Monoclinic Au2Al2Se3S from first principles

This crystal was modelled from AuAlS2 (Pccm) by replacing 75% of the S by Se in an ordered pattern.

HSE06+D3: hybrid DFT (VASP), gave the structure
r2SCAN+D3(BJ): meta-GGA DFT (our DFT code), relaxed for itself
r2SCAN+rVV10+SOC: meta-GGA DFT (our DFT code), relaxed for itself

Computing times, on virtual CPUs of a shared AMD EPYC server
Method | k-points | One run
HSE06+D3 (VASP) | 3×2×2 | not given
r2SCAN+D3(BJ) (our DFT code) | 6×4×4 | 58 s on 1 CPU
r2SCAN+rVV10+SOC (our DFT code) | 6×4×4 | 75 s on 2 CPUs
DD-RSH-CAM (VASP) | 3×2×2 | not given
One run is the wall time to compute the 8-atom cell from scratch, at fixed geometry with those k-points, plus any analysis of its bands, orbitals and charges, which differs between methods. One run of DD-RSH-CAM (VASP) leaves out the run for its permittivity. Semilocal runs correct the energies, forces and stresses of HSE06+D3 (VASP) for a coarse k-mesh, and a single run's time leaves them out.

The formation energy's elemental references include the S8 molecule. HSE06+D3 (VASP): In tests on layered crystals, this functional mostly had a layer's own lattice within 1%, but put the layers 2 to 3% too far apart. The HSE06+D3 k-mesh is coarse, which can put its gap about 0.1 eV off.

Monoclinic, Pm (No. 6), with a = 4.998 Å, b = 6.164 Å, c = 6.582 Å, β = 91.5°
Al 2c (0.998, 0.252, 0.503)
Se 1a (0.265, 0, 0.702), 1a (0.725, 0, 0.308), 1b (0.261, 1/2, 0.306)
S 1b (0.762, 1/2, 0.683)
Au 1a (0.992, 0, 0.004), 1b (0.999, 1/2, 0.991)

Property | Method and value
Band gap (eV) | HSE06+D3 gives 2.45, r2SCAN+D3(BJ) gives 1.78, r2SCAN+rVV10+SOC gives 1.54
Formation energy (eV/atom) | r2SCAN+D3(BJ) gives −0.683, r2SCAN+rVV10+SOC gives −0.662
Volume per atom (Å³) | HSE06+D3 gives 25.34, r2SCAN+D3(BJ) gives 24.56, r2SCAN+rVV10+SOC gives 24.51
Harmonic-mean electron mass (m_e) | r2SCAN+D3(BJ) gives 0.480, r2SCAN+rVV10+SOC gives 0.411
Harmonic-mean hole mass (m_e) | r2SCAN+D3(BJ) gives 0.33, r2SCAN+rVV10+SOC gives 0.31

In HSE06+D3 the gap is indirect; the conduction edge is mainly Au p and Al s. The hybrid DD-RSH-CAM in the program VASP disagrees on the band gap, giving 3.09 eV.

At 0 K, HSE06+D3 finds no imaginary vibration at the zone centre.